Relaxed structures from a DFT study of P on Zr's site in ZrO2 (P21/c)

They can include metastable forms and reference structures, such as a clean host or a free molecule. Learned potentials proposed many of the starting structures, and made any amorphous part.

A periodic cell (O48PZr23, charge +1), relaxed in r2SCAN:
72
Lattice="6.0144 -5.2253 -5.2696 6.0144 5.2253 -5.2696 3.4302 0 10.5104" pbc="T T T"
O 8.46 0.821 -7.075
Zr 10.255 -0.249 -6.821
Zr 7.415 2.347 -6.409
O 9.019 -1.764 -5.994
O 10.913 1.239 -5.353
O 6.252 -1.2 -5.186
O 11.393 -1.302 -5.11
O 6.553 4.594 -4.608
O 8.037 -3.738 -4.506
O 8.104 1.799 -4.425
Zr 9.871 -2.383 -4.168
Zr 9.896 2.737 -4.211
Zr 4.681 2.857 -4.057
Zr 6.918 0.217 -3.764
Zr 12.083 0.195 -3.775
O 8.653 -0.917 -3.468
O 5.348 1.254 -2.772
O 10.503 1.313 -2.769
O 5.103 -3.792 -2.638
O 5.87 -1.342 -2.568
O 11.019 -1.348 -2.52
O 5.632 3.708 -2.378
O 7.502 -4.563 -2.269
O 12.861 0.981 -1.954
O 2.534 0.895 -1.849
O 7.687 0.855 -1.837
Zr 4.25 -0.243 -1.564
Zr 9.391 -0.244 -1.555
Zr 14.56 -0.073 -1.564
Zr 6.401 -2.872 -1.219
Zr 6.483 2.345 -1.111
O 8.225 -1.845 -0.937
O 8.197 3.53 -0.855
O 3.091 -1.766 -0.811
O 10.043 1.259 -0.15
O 4.902 1.228 -0.116
O 5.443 -1.339 0.069
O 10.522 -1.29 0.08
O 7.336 -3.69 0.548
O 7.241 1.713 0.8
O 12.39 1.685 0.752
Zr 8.928 -2.424 1.004
Zr 8.944 2.827 1.118
P 1.566 0.181 1.474
Zr 6.042 0.206 1.501
Zr 11.166 0.207 1.484
O 2.797 -0.746 1.692
O 7.724 -0.956 1.793
O 12.845 -0.927 1.846
O 7.779 4.321 1.848
O 9.667 -3.892 2.375
O 4.463 1.344 2.509
O 9.616 1.344 2.471
O 10.055 -1.348 2.692
O 4.916 -1.346 2.757
O 10.105 3.907 2.859
O 6.84 0.944 3.379
Zr 8.525 -0.213 3.722
Zr 3.453 -0.234 3.779
Zr 10.732 -2.805 4.045
Zr 5.623 -2.834 4.168
Zr 5.709 2.429 4.152
O 7.247 -1.608 4.472
O 7.532 3.588 4.55
O 9.054 -3.683 4.874
O 4.139 1.254 5.072
O 9.237 1.392 5.128
O 4.494 -1.282 5.409
O 6.43 1.752 6.063
Zr 8.137 -2.445 6.337
Zr 5.246 0.209 6.772
O 6.907 -0.932 7.092

A periodic cell (O48PZr23, charge -1), relaxed in r2SCAN:
72
Lattice="6.0144 -5.2253 -5.2696 6.0144 5.2253 -5.2696 3.4302 0 10.5104" pbc="T T T"
O 8.449 0.817 -7.042
Zr 10.252 -0.215 -6.825
Zr 7.302 -2.846 -6.393
Zr 7.304 2.43 -6.377
O 9.038 -1.757 -6.024
O 10.887 1.277 -5.307
O 6.163 3.839 -5.322
O 6.269 -1.286 -5.146
O 11.411 -1.253 -5.135
O 8.124 -3.572 -4.408
O 8.059 1.82 -4.399
Zr 9.872 -2.347 -4.167
Zr 9.816 2.813 -4.191
Zr 6.897 0.217 -3.759
Zr 12.066 0.227 -3.728
O 8.651 -0.865 -3.462
O 5.34 1.304 -2.775
O 10.477 1.362 -2.744
O 5.153 -3.759 -2.571
O 5.875 -1.315 -2.533
O 10.966 -1.316 -2.52
O 5.677 3.776 -2.443
O 7.742 -4.272 -2.024
O 12.837 0.925 -1.879
O 2.52 0.867 -1.817
O 7.67 0.886 -1.828
Zr 4.249 -0.22 -1.556
Zr 9.375 -0.215 -1.532
Zr 14.597 -0.206 -1.536
Zr 6.41 -2.822 -1.126
Zr 6.465 2.397 -1.142
O 8.212 3.546 -0.874
O 3.072 -1.757 -0.822
O 8.192 -1.742 -0.847
O 4.911 1.273 -0.13
O 10.05 1.278 -0.132
O 5.398 -1.277 0.094
O 10.503 -1.266 0.114
O 7.277 -3.573 0.694
O 7.243 1.747 0.791
O 12.376 1.727 0.798
Zr 8.952 -2.402 1.065
Zr 8.969 2.849 1.077
Zr 6.062 0.242 1.504
Zr 11.186 0.225 1.533
O 2.731 -0.656 1.749
P 1.443 0.389 1.672
O 7.747 -0.911 1.799
O 12.879 -0.882 1.816
O 7.773 4.329 1.819
O 9.67 -3.894 2.428
O 4.506 1.374 2.501
O 9.588 1.361 2.489
O 10.069 -1.36 2.732
O 4.94 -1.338 2.731
O 10.146 3.89 2.665
O 6.817 0.902 3.411
Zr 8.523 -0.232 3.739
Zr 3.475 -0.208 3.762
Zr 5.635 -2.839 4.159
Zr 5.652 2.426 4.157
O 7.297 -1.677 4.459
O 7.247 3.607 4.468
O 9.09 -3.816 4.959
O 9.194 1.224 5.13
O 4.066 1.273 5.113
O 4.54 -1.258 5.351
O 6.41 1.743 6.046
Zr 8.153 2.903 6.347
Zr 8.155 -2.473 6.361
Zr 5.248 0.22 6.762
O 6.951 -0.898 7.067

A periodic cell (O48PZr23, atomic moments summing to 0.7 μB), relaxed in r2SCAN:
72
Lattice="6.0144 -5.2253 -5.2696 6.0144 5.2253 -5.2696 3.4302 0 10.5104" pbc="T T T"
O 8.47 0.84 -7.053
Zr 10.252 -0.218 -6.83
Zr 7.309 2.437 -6.375
O 9.036 -1.775 -6.012
O 10.88 1.285 -5.327
O 6.215 3.912 -5.26
O 6.262 -1.27 -5.153
O 11.406 -1.255 -5.141
O 8.045 -3.622 -4.387
O 8.065 1.811 -4.399
Zr 9.891 -2.337 -4.17
Zr 9.829 2.771 -4.207
Zr 6.894 0.217 -3.758
Zr 12.089 0.222 -3.735
O 8.64 -0.891 -3.462
O 5.344 1.325 -2.768
O 10.488 1.339 -2.754
O 5.226 -3.791 -2.616
O 5.857 -1.305 -2.531
O 10.979 -1.33 -2.531
O 5.735 3.82 -2.462
O 7.703 -4.322 -2.03
O 12.851 0.931 -1.889
O 2.505 0.877 -1.806
O 7.672 0.881 -1.827
Zr 4.236 -0.206 -1.554
Zr 9.379 -0.218 -1.54
Zr 14.608 -0.194 -1.532
Zr 6.388 -2.783 -1.12
Zr 6.472 2.402 -1.145
O 8.199 -1.77 -0.873
O 8.219 3.547 -0.869
O 3.076 -1.754 -0.813
O 4.897 1.278 -0.127
O 10.053 1.277 -0.137
O 5.397 -1.276 0.093
O 10.502 -1.267 0.106
O 7.28 -3.582 0.668
O 12.388 1.717 0.787
O 7.235 1.751 0.789
Zr 8.942 -2.399 1.055
Zr 8.968 2.843 1.084
Zr 6.054 0.248 1.497
Zr 11.182 0.228 1.531
O 2.605 -0.701 1.744
P 1.536 0.42 1.747
O 7.731 -0.914 1.795
O 12.879 -0.893 1.831
O 7.779 4.326 1.821
O 9.662 -3.881 2.428
O 4.455 1.35 2.496
O 9.589 1.358 2.488
O 4.889 -1.347 2.714
O 10.062 -1.35 2.726
O 10.139 3.888 2.685
O 6.796 0.899 3.403
Zr 8.516 -0.218 3.737
Zr 3.51 -0.231 3.807
Zr 10.706 -2.823 4.093
Zr 5.64 -2.85 4.157
Zr 5.655 2.427 4.166
O 7.291 -1.672 4.456
O 7.29 3.59 4.466
O 9.101 -3.812 4.973
O 4.068 1.268 5.119
O 9.194 1.258 5.126
O 4.552 -1.264 5.362
O 6.412 1.749 6.047
Zr 8.153 -2.461 6.356
Zr 8.17 2.913 6.352
Zr 5.251 0.231 6.769
O 6.942 -0.893 7.075

A periodic cell (O96PZr47, charge +1), relaxed in r2SCAN:
144
Lattice="-4.2916 10.4506 -5.2504 -4.2916 -10.4506 -5.2504 -6.8758 0 10.5295" pbc="T T T"
O -8.959 -1.499 -7.606
O -7.085 0.668 -7.495
O -6.902 -4.303 -7.092
Zr -10.342 -0.195 -6.766
Zr -8.2 2.389 -6.411
Zr -8.124 -2.846 -6.325
O -6.371 3.42 -6.152
O -6.38 -1.685 -6.088
O -4.689 -8.914 -5.593
O -4.526 -3.934 -5.367
O -4.516 1.258 -5.398
O -4.472 6.598 -5.354
O -9.686 1.27 -5.301
O -9.204 -1.266 -5.073
O -7.265 1.573 -4.647
O -7.328 -3.488 -4.42
O -7.317 6.996 -4.383
Zr -5.652 2.816 -4.197
Zr -5.604 -7.646 -4.142
Zr -10.77 -2.385 -4.129
Zr -5.608 -2.398 -4.128
Zr -5.628 8.096 -4.022
Zr -8.515 -5.011 -3.72
Zr -3.392 -5 -3.729
Zr -8.524 0.205 -3.723
Zr -3.384 0.241 -3.732
Zr -8.541 5.446 -3.716
Zr -3.388 5.46 -3.724
O -6.85 4.289 -3.458
O -6.794 -6.09 -3.416
O -11.963 -0.884 -3.395
O -6.791 -0.906 -3.408
O -4.975 1.345 -2.776
O -10.093 -3.882 -2.722
O -4.922 -3.848 -2.718
O -10.099 1.339 -2.713
O -4.972 6.492 -2.743
O -5.176 -8.965 -2.607
O -4.433 -6.512 -2.519
O -9.623 -1.335 -2.476
O -4.422 -1.325 -2.481
O -9.632 3.879 -2.503
O -4.491 3.882 -2.533
O -7.738 0.922 -1.855
O -7.759 -4.334 -1.798
O -2.585 -4.306 -1.788
O -12.933 0.898 -1.8
O -2.655 0.919 -1.846
O -7.78 6.102 -1.813
Zr -6.04 -5.437 -1.524
Zr -11.204 -0.207 -1.506
Zr -6.025 -0.209 -1.523
Zr -6.053 5 -1.526
Zr -8.933 -2.815 -1.098
Zr -3.742 -2.789 -1.059
Zr -8.958 2.383 -1.101
Zr -3.83 2.438 -1.1
Zr -8.963 7.623 -1.075
O -7.239 -6.939 -0.78
O -12.349 -1.755 -0.796
O -7.223 -1.712 -0.785
O -7.256 3.497 -0.803
O -2.164 3.594 -0.797
O -7.273 8.736 -0.758
O -1.888 -1.669 -0.699
O -10.531 -3.946 -0.101
O -5.324 -3.944 -0.108
O -10.552 1.272 -0.085
O -5.402 1.284 -0.124
O -10.541 6.483 -0.095
O -5.39 6.488 -0.102
O -10.058 -6.477 0.118
O -4.884 -6.524 0.097
O -10.031 -1.27 0.145
O -4.881 -1.26 0.132
O -10.065 3.941 0.139
O -4.925 3.965 0.114
O -14.895 -0.608 0.714
O -8.209 -8.713 0.829
O -8.194 -3.497 0.83
O -13.422 1.5 0.809
O -8.217 1.723 0.815
O -3.083 1.751 0.804
O -8.21 6.957 0.84
O -13.352 -3.416 0.862
Zr -6.477 -7.633 1.113
Zr -11.551 -2.474 1.082
Zr -6.468 -2.386 1.124
Zr -6.484 2.831 1.102
Zr -11.594 2.858 1.133
Zr -9.37 -5.019 1.543
P -13.872 0.196 1.52
Zr -9.392 0.22 1.541
Zr -4.257 0.247 1.54
Zr -9.387 5.445 1.52
O -12.641 -0.73 1.715
O -7.684 -0.888 1.843
O -2.567 -0.865 1.849
O -12.829 4.319 1.848
O -7.663 4.347 1.826
O -7.68 -6.132 1.865
O -10.937 -3.893 2.527
O -5.828 -3.895 2.521
O -11.004 1.354 2.538
O -5.854 1.351 2.51
O -10.947 6.561 2.528
O -10.51 -6.569 2.741
O -10.481 3.888 2.745
O -5.323 3.881 2.74
O -10.523 -1.355 2.792
O -5.363 -1.348 2.773
O -10.509 9.13 2.913
O -8.636 -4.369 3.475
O -8.666 0.87 3.458
O -3.548 0.861 3.468
O -8.62 6.091 3.454
Zr -6.869 4.997 3.72
Zr -6.917 -5.46 3.758
Zr -12.085 -5.436 3.761
Zr -11.997 -0.244 3.806
Zr -6.915 -0.218 3.756
Zr -12.069 5.016 3.753
Zr -9.887 -8.04 4.109
Zr -9.746 7.574 4.142
Zr -9.802 -2.85 4.189
Zr -9.816 2.409 4.157
Zr -4.667 2.392 4.155
O -8.093 3.5 4.432
O -8.129 -6.984 4.535
O -8.104 -1.729 4.486
O -6.247 1.277 5.13
O -10.901 -6.452 5.384
O -10.912 -1.265 5.402
O -5.787 -1.278 5.437
O -10.96 3.987 5.372
O -9.061 -3.481 6.108
O -9.085 1.765 6.071
Zr -7.347 2.851 6.342
Zr -7.352 -2.375 6.422
Zr -5.086 0.225 6.788
O -8.517 -0.838 7.111
O -8.533 4.369 7.07
O -6.658 1.349 7.707
Zr -7.792 -0.068 9.01

A periodic cell (O96PZr47, charge -1), relaxed in r2SCAN:
144
Lattice="-4.2916 10.4506 -5.2504 -4.2916 -10.4506 -5.2504 -6.8758 0 10.5295" pbc="T T T"
O -8.907 -1.469 -7.688
O -6.845 0.945 -7.265
O -6.921 -4.342 -7.071
Zr -10.316 -0.211 -6.806
Zr -8.134 -2.836 -6.369
Zr -8.18 2.404 -6.357
O -6.378 -1.695 -6.103
O -6.392 3.481 -6.072
O -4.642 -9.042 -5.524
O -4.537 -3.954 -5.372
O -4.514 1.251 -5.361
O -4.525 6.435 -5.362
O -9.696 1.256 -5.29
O -9.199 -1.269 -5.107
O -7.313 1.647 -4.53
O -7.352 -3.481 -4.432
O -7.346 6.948 -4.433
Zr -5.638 2.816 -4.161
Zr -5.584 -7.689 -4.137
Zr -10.774 -2.381 -4.145
Zr -5.631 -2.396 -4.146
Zr -5.589 8.108 -4.15
Zr -8.52 -5.016 -3.726
Zr -3.394 -5.009 -3.729
Zr -8.553 0.209 -3.715
Zr -3.368 0.216 -3.696
Zr -3.397 5.436 -3.735
Zr -8.535 5.453 -3.723
O -6.797 -6.107 -3.436
O -11.95 -0.861 -3.421
O -6.819 -0.89 -3.432
O -6.841 4.3 -3.43
O -4.969 6.508 -2.758
O -10.111 -3.883 -2.729
O -4.966 -3.872 -2.744
O -10.122 1.345 -2.703
O -4.976 1.337 -2.746
O -5.134 -8.97 -2.567
O -4.441 -6.523 -2.51
O -9.638 -1.343 -2.485
O -4.495 -1.343 -2.512
O -9.645 3.874 -2.494
O -4.482 3.868 -2.521
O -7.789 -4.354 -1.8
O -2.62 -4.336 -1.82
O -12.949 0.868 -1.782
O -7.777 0.89 -1.818
O -2.649 0.878 -1.814
O -7.786 6.092 -1.805
Zr -6.057 -5.451 -1.535
Zr -11.221 -0.213 -1.5
Zr -6.053 -0.221 -1.521
Zr -6.047 5.003 -1.529
Zr -8.974 -2.83 -1.094
Zr -3.812 -2.827 -1.085
Zr -8.966 2.392 -1.09
Zr -3.811 2.395 -1.097
Zr -8.96 7.623 -1.092
O -7.243 -6.96 -0.796
O -12.385 -1.756 -0.8
O -7.256 -1.739 -0.808
O -2.195 -1.661 -0.788
O -7.244 3.485 -0.805
O -2.126 3.53 -0.811
O -7.258 8.72 -0.788
O -5.404 -3.969 -0.106
O -10.57 -3.936 -0.089
O -10.543 1.273 -0.084
O -5.402 1.27 -0.117
O -10.544 6.489 -0.098
O -5.396 6.492 -0.113
O -10.065 -6.477 0.128
O -4.907 -6.513 0.115
O -10.066 -1.266 0.141
O -4.942 -1.271 0.123
O -10.051 3.961 0.141
O -4.919 3.963 0.115
O -8.225 -8.697 0.836
O -8.229 -3.494 0.83
O -8.219 1.739 0.834
O -3.083 1.749 0.825
O -8.219 6.974 0.839
O -13.396 -3.424 0.883
O -13.328 1.645 0.893
Zr -6.494 -7.628 1.122
Zr -11.644 -2.412 1.098
Zr -6.489 -2.405 1.112
Zr -6.48 2.835 1.107
Zr -11.584 2.862 1.14
Zr -9.408 -5.012 1.545
Zr -9.395 0.221 1.541
Zr -4.253 0.219 1.528
Zr -9.393 5.466 1.558
P -13.992 0.386 1.699
O -7.683 -6.107 1.843
O -7.681 -0.882 1.82
O -2.551 -0.866 1.813
O -12.711 -0.656 1.775
O -12.821 4.334 1.834
O -7.667 4.357 1.819
O -10.972 -3.879 2.526
O -5.829 -3.893 2.521
O -5.847 1.343 2.509
O -10.984 6.58 2.533
O -10.944 1.367 2.551
O -5.356 -1.359 2.741
O -5.338 3.878 2.744
O -10.465 9.115 2.707
O -10.503 -6.585 2.764
O -10.517 -1.351 2.776
O -10.482 3.894 2.765
O -8.654 -4.371 3.469
O -3.545 0.844 3.464
O -8.653 0.852 3.47
O -8.655 6.079 3.479
Zr -6.909 -0.222 3.735
Zr -6.919 5.016 3.732
Zr -12.089 -5.456 3.762
Zr -6.925 -5.462 3.755
Zr -11.985 -0.226 3.809
Zr -12.081 4.995 3.761
Zr -4.673 2.386 4.149
Zr -9.885 -8.083 4.16
Zr -9.824 -2.852 4.178
Zr -9.813 2.4 4.178
Zr -9.876 7.654 4.173
O -8.104 -1.744 4.448
O -8.084 3.471 4.438
O -8.112 -6.984 4.501
O -6.251 1.271 5.132
O -11.023 9.046 5.226
O -10.909 -6.489 5.395
O -10.908 -1.281 5.404
O -5.775 -1.267 5.359
O -10.927 3.918 5.392
O -9.072 -3.493 6.084
O -9.07 1.739 6.091
Zr -7.341 -2.388 6.369
Zr -7.337 2.829 6.366
Zr -5.106 0.212 6.774
O -8.531 -0.887 7.101
O -8.521 4.362 7.065
O -6.663 1.333 7.733
Zr -7.751 -0.218 9.038

A periodic cell (O96PZr47, atomic moments summing to 0.7 μB), relaxed in r2SCAN:
144
Lattice="-4.2916 10.4506 -5.2504 -4.2916 -10.4506 -5.2504 -6.8758 0 10.5295" pbc="T T T"
O -8.84 -1.421 -7.708
O -6.875 0.895 -7.248
O -6.915 -4.336 -7.071
Zr -10.304 -0.207 -6.809
Zr -8.125 -2.826 -6.369
Zr -8.201 2.442 -6.336
O -6.362 -1.69 -6.092
O -6.384 3.456 -6.087
O -4.621 -9.05 -5.504
O -4.531 -3.955 -5.372
O -4.511 1.242 -5.353
O -4.518 6.458 -5.362
O -9.698 1.266 -5.305
O -9.19 -1.263 -5.116
O -7.309 1.647 -4.536
O -7.345 -3.476 -4.434
O -7.336 6.959 -4.427
Zr -5.636 2.817 -4.157
Zr -5.583 -7.681 -4.139
Zr -10.767 -2.379 -4.149
Zr -5.626 -2.402 -4.134
Zr -5.565 8.12 -4.145
Zr -8.519 -5.013 -3.73
Zr -3.392 -5.012 -3.727
Zr -8.543 0.209 -3.717
Zr -3.353 0.217 -3.68
Zr -3.396 5.438 -3.73
Zr -8.527 5.465 -3.718
O -6.795 -6.101 -3.438
O -11.949 -0.86 -3.424
O -6.808 -0.889 -3.429
O -6.833 4.306 -3.436
O -4.962 6.534 -2.75
O -10.108 -3.88 -2.73
O -4.956 -3.87 -2.738
O -10.114 1.343 -2.707
O -4.966 1.344 -2.74
O -5.048 -9.001 -2.608
O -4.455 -6.52 -2.507
O -9.631 -1.34 -2.491
O -4.48 -1.342 -2.504
O -9.641 3.874 -2.49
O -4.477 3.879 -2.52
O -2.619 -4.351 -1.814
O -7.786 -4.345 -1.805
O -12.952 0.871 -1.776
O -7.768 0.894 -1.82
O -2.639 0.872 -1.801
O -7.781 6.094 -1.804
Zr -6.063 -5.438 -1.533
Zr -11.219 -0.212 -1.508
Zr -6.043 -0.219 -1.518
Zr -6.043 5.008 -1.527
Zr -8.963 -2.822 -1.099
Zr -3.796 -2.826 -1.078
Zr -8.958 2.39 -1.094
Zr -3.808 2.399 -1.095
Zr -8.956 7.627 -1.092
O -7.239 -6.955 -0.793
O -12.376 -1.756 -0.796
O -7.247 -1.733 -0.804
O -2.134 -1.693 -0.798
O -7.241 3.488 -0.804
O -2.114 3.525 -0.814
O -7.242 8.721 -0.799
O -12.408 3.448 -0.729
O -5.394 -3.964 -0.103
O -10.563 -3.934 -0.091
O -10.552 1.274 -0.083
O -5.396 1.272 -0.111
O -10.537 6.487 -0.097
O -5.386 6.497 -0.115
O -10.065 -6.475 0.121
O -4.905 -6.508 0.119
O -10.064 -1.264 0.14
O -4.925 -1.27 0.124
O -10.052 3.96 0.147
O -4.915 3.963 0.114
O -8.226 -8.698 0.836
O -8.222 -3.496 0.828
O -8.222 1.739 0.835
O -3.074 1.752 0.827
O -8.212 6.98 0.835
O -13.381 -3.434 0.879
O -13.395 1.596 0.911
Zr -6.496 -7.631 1.126
Zr -11.619 -2.459 1.075
Zr -6.482 -2.403 1.113
Zr -6.475 2.835 1.107
Zr -11.562 2.873 1.139
Zr -9.393 -5.019 1.54
Zr -9.391 0.22 1.535
Zr -4.244 0.222 1.531
Zr -9.383 5.476 1.558
O -7.684 -0.885 1.823
O -2.53 -0.863 1.812
O -12.821 -0.714 1.776
P -13.899 0.41 1.781
O -12.828 4.308 1.841
O -7.665 4.359 1.819
O -7.682 -6.118 1.855
O -10.957 -3.895 2.523
O -5.828 -3.892 2.526
O -10.988 1.342 2.546
O -5.842 1.342 2.513
O -10.983 6.573 2.535
O -5.353 -1.352 2.744
O -5.334 3.879 2.74
O -10.467 9.11 2.723
O -10.503 -6.586 2.756
O -10.554 -1.364 2.759
O -10.478 3.883 2.759
O -8.647 -4.383 3.472
O -8.674 0.844 3.47
O -3.518 0.861 3.455
O -8.649 6.092 3.476
Zr -6.91 -0.222 3.737
Zr -6.915 5.014 3.723
Zr -12.089 -5.452 3.759
Zr -6.918 -5.466 3.761
Zr -12.077 4.997 3.761
Zr -11.94 -0.253 3.854
Zr -9.899 -8.071 4.133
Zr -4.669 2.388 4.148
Zr -9.811 -2.868 4.179
Zr -9.814 2.4 4.18
Zr -9.869 7.66 4.18
O -8.106 -1.747 4.448
O -8.088 3.472 4.433
O -6.251 1.271 5.131
O -10.96 9.119 5.289
O -10.904 -6.492 5.393
O -10.886 -1.287 5.41
O -5.776 -1.268 5.364
O -10.934 3.927 5.388
O -9.065 -3.504 6.083
O -9.074 1.748 6.093
Zr -7.339 -2.39 6.373
Zr -7.339 2.833 6.358
Zr -5.105 0.212 6.775
O -8.519 -0.882 7.1
O -8.521 4.366 7.064
O -6.668 1.336 7.733
Zr -7.737 -0.212 9.046

A periodic cell (O48PZr23, charge +1), relaxed in r2SCAN:
72
Lattice="6.0144 -5.2253 -5.2696 6.0144 5.2253 -5.2696 3.4302 0 10.5104" pbc="T T T"
O 8.599 0.953 -7.139
Zr 10.197 -0.336 -6.792
Zr 7.301 2.457 -6.382
O 9.006 -1.732 -5.97
O 10.917 1.337 -5.486
O 6.181 3.884 -5.283
O 6.251 -1.264 -5.166
O 11.384 -1.248 -5.11
O 8.108 1.736 -4.457
O 7.989 -3.534 -4.366
Zr 9.818 2.765 -4.253
Zr 9.898 -2.355 -4.129
Zr 6.917 0.205 -3.761
Zr 12.112 0.218 -3.751
O 8.61 -0.952 -3.39
P 7.431 -4.485 -3.285
O 5.907 -4.161 -3.025
O 5.366 1.235 -2.784
O 10.502 1.322 -2.826
O 5.781 -1.468 -2.543
O 10.972 -1.338 -2.522
O 5.633 3.708 -2.409
O 7.962 -3.989 -1.882
O 7.711 0.919 -1.872
O 12.834 0.922 -1.892
O 2.537 0.909 -1.82
Zr 4.232 -0.205 -1.572
Zr 9.414 -0.193 -1.539
Zr 14.593 -0.216 -1.526
Zr 6.484 2.368 -1.134
Zr 6.493 -2.684 -1.018
O 8.173 3.601 -0.81
O 3.03 -1.675 -0.747
O 8.15 -1.583 -0.71
O 10.085 1.309 -0.164
O 4.9 1.291 -0.129
O 10.52 -1.253 0.111
O 5.395 -1.247 0.1
O 7.293 -3.54 0.742
O 12.449 1.685 0.729
O 7.272 1.714 0.778
Zr 8.991 -2.367 1.112
Zr 8.982 2.849 1.083
Zr 11.225 0.244 1.51
Zr 6.073 0.255 1.509
O 12.868 -0.921 1.85
O 7.767 4.303 1.846
O 7.712 -0.947 1.877
O 2.163 -0.598 1.891
O 9.682 -3.885 2.424
O 4.485 1.332 2.485
O 9.627 1.349 2.484
O 4.773 -1.352 2.661
O 10.092 -1.331 2.735
O 10.137 3.895 2.668
O 6.815 0.917 3.401
Zr 8.53 -0.194 3.73
Zr 3.476 -0.22 3.813
Zr 5.638 -2.845 4.111
Zr 10.704 -2.847 4.079
Zr 5.662 2.428 4.175
O 7.282 -1.647 4.483
O 7.252 3.614 4.496
O 9.081 -3.79 4.9
O 4.08 1.28 5.129
O 9.223 1.257 5.118
O 4.556 -1.262 5.339
O 6.442 1.714 6.036
Zr 8.144 -2.439 6.254
Zr 8.168 2.883 6.341
Zr 5.253 0.226 6.76
O 6.918 -0.938 7.086

A periodic cell (O48PZr23, charge +1), relaxed in r2SCAN:
72
Lattice="6.0144 -5.2253 -5.2696 6.0144 5.2253 -5.2696 3.4302 0 10.5104" pbc="T T T"
O 8.591 0.914 -7.155
Zr 10.222 -0.349 -6.763
Zr 7.4 2.338 -6.428
O 8.986 -1.767 -5.957
O 10.917 1.263 -5.512
O 6.215 -1.202 -5.169
O 11.333 -1.321 -5.075
O 6.347 4.529 -4.699
O 8.122 1.688 -4.49
O 7.884 -3.757 -4.441
Zr 9.779 2.839 -4.195
Zr 9.814 -2.439 -4.116
Zr 4.725 2.881 -4.079
Zr 6.905 0.206 -3.756
Zr 12.051 0.205 -3.787
O 8.581 -0.99 -3.411
O 5.681 -4.104 -3.07
O 5.343 1.241 -2.773
O 10.464 1.319 -2.833
O 5.773 -1.454 -2.538
O 10.965 -1.371 -2.509
O 5.678 3.715 -2.351
O 7.655 -4.436 -2.036
O 2.537 0.893 -1.851
O 12.794 0.926 -1.924
O 7.681 0.855 -1.849
Zr 4.233 -0.253 -1.552
Zr 9.396 -0.244 -1.547
Zr 14.536 -0.113 -1.535
Zr 6.488 -2.877 -1.184
Zr 6.485 2.321 -1.081
O 8.194 -1.775 -0.841
O 3.018 -1.71 -0.767
O 8.168 3.507 -0.781
O 10.057 1.257 -0.16
O 4.88 1.232 -0.108
O 5.385 -1.319 0.103
O 10.526 -1.29 0.096
O 7.296 -3.625 0.659
O 12.425 1.649 0.728
O 7.246 1.673 0.81
Zr 8.95 -2.423 1.06
Zr 8.933 2.835 1.135
Zr 6.032 0.19 1.51
Zr 11.193 0.197 1.479
P 1.149 0.291 1.642
O 7.714 -0.972 1.841
O 2.426 -0.801 1.816
O 12.846 -0.982 1.89
O 7.736 4.309 1.862
O 9.671 -3.923 2.379
O 4.458 1.307 2.505
O 9.648 1.307 2.47
O 4.827 -1.353 2.728
O 10.07 -1.359 2.717
O 10.069 3.875 2.848
O 6.832 0.93 3.387
Zr 8.514 -0.213 3.72
Zr 3.391 -0.24 3.772
Zr 10.719 -2.863 4.06
Zr 5.596 -2.84 4.144
Zr 5.692 2.407 4.168
O 7.222 -1.613 4.487
O 7.464 3.565 4.545
O 8.993 -3.65 4.786
O 4.107 1.26 5.08
O 9.232 1.386 5.11
O 4.49 -1.298 5.415
O 6.446 1.722 6.052
Zr 8.131 -2.455 6.277
Zr 5.249 0.206 6.753
O 6.881 -0.979 7.109

A periodic cell (O48PZr23, charge +1), relaxed in HSE06:
72
Lattice="6.0144 -5.2253 -5.2696 6.0144 5.2253 -5.2696 3.4302 0 10.5104" pbc="T T T"
O 8.463 0.826 -7.094
Zr 10.249 -0.248 -6.825
Zr 7.421 2.337 -6.416
O 9.013 -1.764 -5.979
O 10.92 1.242 -5.354
O 6.236 -1.196 -5.179
O 11.384 -1.299 -5.102
O 6.563 4.611 -4.569
O 8.052 -3.748 -4.508
O 8.119 1.778 -4.447
Zr 9.878 -2.376 -4.168
Zr 9.893 2.734 -4.22
Zr 4.667 2.854 -4.055
Zr 6.922 0.217 -3.763
Zr 12.086 0.199 -3.775
O 8.65 -0.93 -3.453
O 5.356 1.248 -2.78
O 10.514 1.314 -2.779
O 5.101 -3.775 -2.623
O 5.856 -1.337 -2.562
O 11.015 -1.345 -2.509
O 5.597 3.684 -2.36
O 7.513 -4.555 -2.273
O 12.866 0.99 -1.969
O 2.539 0.91 -1.867
O 7.696 0.866 -1.854
Zr 4.241 -0.242 -1.568
Zr 9.388 -0.245 -1.56
Zr 14.554 -0.072 -1.576
Zr 6.39 -2.86 -1.209
Zr 6.487 2.338 -1.111
O 8.21 -1.824 -0.918
O 3.089 -1.765 -0.809
O 8.193 3.538 -0.848
O 10.057 1.257 -0.16
O 4.916 1.228 -0.123
O 5.429 -1.338 0.077
O 10.508 -1.294 0.085
O 7.336 -3.691 0.538
O 12.397 1.673 0.739
O 7.251 1.703 0.783
Zr 8.919 -2.42 0.999
Zr 8.939 2.829 1.113
P 1.585 0.187 1.487
Zr 6.048 0.211 1.502
Zr 11.167 0.203 1.48
O 2.805 -0.749 1.698
O 7.718 -0.961 1.803
O 12.834 -0.939 1.861
O 7.771 4.313 1.853
O 9.675 -3.89 2.366
O 4.477 1.343 2.498
O 9.627 1.341 2.455
O 10.044 -1.348 2.701
O 4.91 -1.349 2.768
O 10.095 3.904 2.871
O 6.848 0.954 3.369
Zr 8.518 -0.218 3.721
Zr 3.458 -0.241 3.777
Zr 10.731 -2.805 4.045
Zr 5.629 -2.839 4.17
Zr 5.709 2.423 4.154
O 7.243 -1.605 4.482
O 7.53 3.606 4.568
O 9.06 -3.677 4.859
O 4.145 1.25 5.062
O 9.248 1.396 5.122
O 4.487 -1.283 5.416
O 6.433 1.742 6.046
Zr 8.133 -2.447 6.336
Zr 5.25 0.211 6.774
O 6.899 -0.938 7.103
